Relaxed structures: GaSe

One point defect at a time was put into strained GaSe: Ga vacancy (site 1 of 2); Se-on-Ga antisite (site 1 of 2); Ga-on-Se antisite (site 1 of 2). The perfect cell has 28 atoms. Its lattice was held, and the atoms relaxed.

GaSe (R3m), under +2% of biaxial strain in the (0001) plane, relaxed in PBE+D3(BJ):
{"group": "R3m", "cell": {"a": 3.855, "c": 23.451}, "sites": [["Ga", "3a", 0, 0, 0.0524], ["Ga", "3a", 0, 0, 0.948], ["Se", "3a", 0, 0, 0.5662], ["Se", "3a", 0, 0, 0.7675]]}

A neutral Ga vacancy (site 1 of 2) in GaSe (R3m), under +2% of biaxial strain in the (0001) plane, 28-atom cell, relaxed in PBE+D3(BJ):
{"group": "R3", "cell": {"a": 10.2, "c": 23.451}, "sites": [["Ga", "3a", 0, 0, 0.7415], ["Ga", "9b", 0.0433, 0.806, 0.4769], ["Ga", "9b", 0.0602, 0.8059, 0.5824], ["Ga", "9b", 0.1311, 0.4188, 0.9142], ["Ga", "9b", 0.1455, 0.4286, 0.8088], ["Se", "3a", 0, 0, 0.4281], ["Se", "3a", 0, 0, 0.6262], ["Se", "9b", 0.0427, 0.8086, 0.2919], ["Se", "9b", 0.0483, 0.8102, 0.0929], ["Se", "9b", 0.1278, 0.407, 0.4197], ["Se", "9b", 0.151, 0.4416, 0.6239]]}

A neutral Se-on-Ga antisite (site 1 of 2) in GaSe (R3m), under +2% of biaxial strain in the (0001) plane, 28-atom cell, relaxed in PBE+D3(BJ):
28
Lattice="3.8552 -4.4517 -7.8169 1.9276 5.5646 -7.8169 5.7829 1.1129 7.8169" pbc="T T T"
Ga 5.829 1.113 -14.472
Se 5.498 0.869 -10.454
Ga 5.728 -1.135 -9.115
Ga 3.882 2.14 -9.142
Se 7.077 2.572 -8.654
Ga 5.815 -1.1 -6.654
Ga 3.894 2.234 -6.678
Ga 7.744 2.394 -6.32
Se 3.925 -2.237 -5.458
Se 7.716 -2.182 -5.456
Se 5.78 1.11 -5.455
Se 9.677 1.128 -5.479
Se 1.951 1.18 -5.482
Se 3.885 4.433 -5.49
Se 3.824 2.227 -2.375
Se 5.854 5.481 -2.449
Se 9.603 -1.227 -2.33
Se 2.008 -1.138 -2.34
Se 7.642 2.136 -2.332
Se 5.827 -1.087 -2.185
Ga 5.76 3.384 -1.304
Ga 3.845 0.057 -1.183
Ga 7.815 -0.008 -1.127
Ga 5.769 3.342 1.16
Ga 3.886 0.025 1.264
Ga 7.767 0.028 1.313
Se 5.819 -0.952 2.539
Ga 5.74 0.964 6.522

A neutral Ga-on-Se antisite (site 1 of 2) in GaSe (R3m), under +2% of biaxial strain in the (0001) plane, 28-atom cell, spin-polarized, relaxed in PBE+D3(BJ):
{"group": "R3", "cell": {"a": 10.2, "c": 23.451}, "sites": [["Ga", "3a", 0, 0, 0.0902], ["Ga", "3a", 0, 0, 0.1946], ["Ga", "3a", 0, 0, 0.8942], ["Ga", "9b", 0.0502, 0.8068, 0.7596], ["Ga", "9b", 0.0527, 0.7996, 0.8656], ["Ga", "9b", 0.139, 0.4301, 0.1947], ["Ga", "9b", 0.1421, 0.4283, 0.0901], ["Se", "3a", 0, 0, 0.7131], ["Se", "9b", 0.0401, 0.8098, 0.5774], ["Se", "9b", 0.0469, 0.8086, 0.3757], ["Se", "9b", 0.1425, 0.4361, 0.9116], ["Se", "9b", 0.1435, 0.4304, 0.7074]]}
